Relaxed structures: PtGe3Ni2Si3

Hydrostatic pressure was applied to PtGe3Ni2Si3. The atoms and the lattice relaxed at each pressure.

PtGe3Ni2Si3 (Amm2), relaxed in r2SCAN (VASP):
{"group": "Amm2", "cell": {"a": 3.843, "b": 10.645, "c": 6.588}, "sites": [["Ge", "2b", 0.5, 0, 0.628], ["Ge", "4e", 0.5, 0.2398, 0.256], ["Ni", "4d", 0, 0.1198, 0.8388], ["Pt", "2a", 0, 0, 0.2138], ["Si", "2b", 0.5, 0, 0.0046], ["Si", "4d", 0, 0.1645, 0.482]]}

PtGe3Ni2Si3 (Amm2), relaxed in PBEsol (VASP):
{"group": "Amm2", "cell": {"a": 3.867, "b": 10.51, "c": 6.497}, "sites": [["Ge", "2b", 0.5, 0, 0.6134], ["Ge", "4e", 0.5, 0.2328, 0.2426], ["Ni", "4d", 0, 0.1203, 0.8491], ["Pt", "2a", 0, 0, 0.2206], ["Si", "2b", 0.5, 0, 0.0023], ["Si", "4d", 0, 0.1676, 0.4902]]}

PtGe3Ni2Si3 (Amm2), at 4 GPa, relaxed in r2SCAN (VASP):
{"group": "Amm2", "cell": {"a": 3.767, "b": 10.494, "c": 6.561}, "sites": [["Ge", "2b", 0.5, 0, 0.624], ["Ge", "4e", 0.5, 0.2331, 0.2477], ["Ni", "4d", 0, 0.1206, 0.8431], ["Pt", "2a", 0, 0, 0.218], ["Si", "2b", 0.5, 0, 0.001], ["Si", "4d", 0, 0.1663, 0.4878]]}

PtGe3Ni2Si3 (Amm2), at 4 GPa, relaxed in PBEsol (VASP):
{"group": "Amm2", "cell": {"a": 3.77, "b": 10.437, "c": 6.486}, "sites": [["Ge", "2b", 0.5, 0, 0.61], ["Ge", "4e", 0.5, 0.2284, 0.2383], ["Ni", "4d", 0, 0.1207, 0.8519], ["Pt", "2a", 0, 0, 0.224], ["Si", "2b", 0.5, 0, 0.9976], ["Si", "4d", 0, 0.1684, 0.4941]]}

PtGe3Ni2Si3 (Amm2), at 8 GPa, relaxed in r2SCAN (VASP):
{"group": "Amm2", "cell": {"a": 3.703, "b": 10.407, "c": 6.519}, "sites": [["Ge", "2b", 0.5, 0, 0.6201], ["Ge", "4e", 0.5, 0.2287, 0.2401], ["Ni", "4d", 0, 0.1212, 0.8473], ["Pt", "2a", 0, 0, 0.2226], ["Si", "2b", 0.5, 0, 0.9983], ["Si", "4d", 0, 0.1677, 0.4921]]}

PtGe3Ni2Si3 (Amm2), at 8 GPa, relaxed in PBEsol (VASP):
{"group": "Amm2", "cell": {"a": 3.712, "b": 10.363, "c": 6.454}, "sites": [["Ge", "2b", 0.5, 0, 0.6075], ["Ge", "4e", 0.5, 0.2261, 0.2357], ["Ni", "4d", 0, 0.1209, 0.8534], ["Pt", "2a", 0, 0, 0.2263], ["Si", "2b", 0.5, 0, 0.9951], ["Si", "4d", 0, 0.1692, 0.4964]]}

PtGe3Ni2Si3 (Amm2), at 12 GPa, relaxed in r2SCAN (VASP):
{"group": "Amm2", "cell": {"a": 3.657, "b": 10.321, "c": 6.488}, "sites": [["Ge", "2b", 0.5, 0, 0.6174], ["Ge", "4e", 0.5, 0.2258, 0.2376], ["Ni", "4d", 0, 0.1215, 0.8487], ["Pt", "2a", 0, 0, 0.2248], ["Si", "2b", 0.5, 0, 0.9961], ["Si", "4d", 0, 0.1685, 0.4945]]}

PtGe3Ni2Si3 (Amm2), at 12 GPa, relaxed in PBEsol (VASP):
{"group": "Amm2", "cell": {"a": 3.667, "b": 10.295, "c": 6.422}, "sites": [["Ge", "2b", 0.5, 0, 0.606], ["Ge", "4e", 0.5, 0.2243, 0.234], ["Ni", "4d", 0, 0.1211, 0.8543], ["Pt", "2a", 0, 0, 0.2282], ["Si", "2b", 0.5, 0, 0.9933], ["Si", "4d", 0, 0.1699, 0.498]]}

PtGe3Ni2Si3 (Amm2), at 16 GPa, relaxed in r2SCAN (VASP):
{"group": "Amm2", "cell": {"a": 3.606, "b": 10.277, "c": 6.452}, "sites": [["Ge", "2b", 0.5, 0, 0.616], ["Ge", "4e", 0.5, 0.2228, 0.232], ["Ni", "4d", 0, 0.1219, 0.8514], ["Pt", "2a", 0, 0, 0.2287], ["Si", "2b", 0.5, 0, 0.9947], ["Si", "4d", 0, 0.1694, 0.4969]]}

PtGe3Ni2Si3 (Amm2), at 16 GPa, relaxed in PBEsol (VASP):
{"group": "Amm2", "cell": {"a": 3.629, "b": 10.228, "c": 6.392}, "sites": [["Ge", "2b", 0.5, 0, 0.6049], ["Ge", "4e", 0.5, 0.2228, 0.2326], ["Ni", "4d", 0, 0.1212, 0.8548], ["Pt", "2a", 0, 0, 0.2296], ["Si", "2b", 0.5, 0, 0.992], ["Si", "4d", 0, 0.1704, 0.4993]]}
